Crystal record: Sr6Al4As5P3 (P1)

Sr6Al4As5P3 was derived from Sr3Al2P4 (C2/c) by replacing 62.5% of the P by As in an ordered pattern.

r2SCAN: meta-GGA DFT (our DFT code), gave the structure
HSE06: hybrid DFT (VASP), at the r2SCAN geometry
PBEsol: plane-wave DFT (our DFT code), relaxed for itself

Computing times, on virtual CPUs of a shared AMD EPYC server
Method | k-points | One run
r2SCAN (our DFT code) | 3×3×3 | 2.8 min on 1 CPU
PBEsol (our DFT code) | 3×3×3 | 96 s on 1 CPU
MS-B86bl (VASP) | 3×3×3 | not given
r2SCAN+D3(BJ)-ATM (our DFT code) | 3×3×3 | 80 s on 1 CPU
HISS (our DFT code) | 2×2×2 | 58 s on 2 CPUs
HSE06 (VASP) | 2×2×2 | not given
One run is the wall time to compute the 18-atom cell from scratch, at fixed geometry with those k-points, plus any analysis of its bands, orbitals and charges, which differs between methods.

The formation energy's elemental references include orthorhombic P.

The crystal is triclinic, P1 (No. 1), with a = 6.779 Å, b = 8.476 Å, c = 8.491 Å, α = 75.3°, β = 89.2°, γ = 89.2°. Its sites are Al (0.910, 0.917, 0.674), (0.074, 0.084, 0.324), (0.588, 0.331, 0.084), (0.426, 0.674, 0.920); As (0.021, 0.208, 0.560), (0.971, 0.791, 0.440), (0.479, 0.440, 0.792), (0.423, 0.080, 0.241), (0.077, 0.759, 0.922); P (0.527, 0.559, 0.201), (0.575, 0.920, 0.761), (0.922, 0.239, 0.081); Sr (0.250, 0.099, 0.902), (0.748, 0.903, 0.095), (0.539, 0.248, 0.509), (0.462, 0.753, 0.494), (0.962, 0.490, 0.755), (0.044, 0.505, 0.245).

At 0 K, r2SCAN finds no imaginary vibration at the zone centre.

Property | r2SCAN | HSE06 | PBEsol
Band gap (eV) | 1.59 | 1.89 | 1.14
Formation energy (eV/atom) | −1.185 | n/a | −0.986
Volume per atom (Å³) | 26.21 | n/a | 25.52
Mean static permittivity | 15.3 | n/a | n/a
Bulk modulus (GPa) | n/a | n/a | 51

In r2SCAN the gap is direct; the valence edge is mainly As p and P p.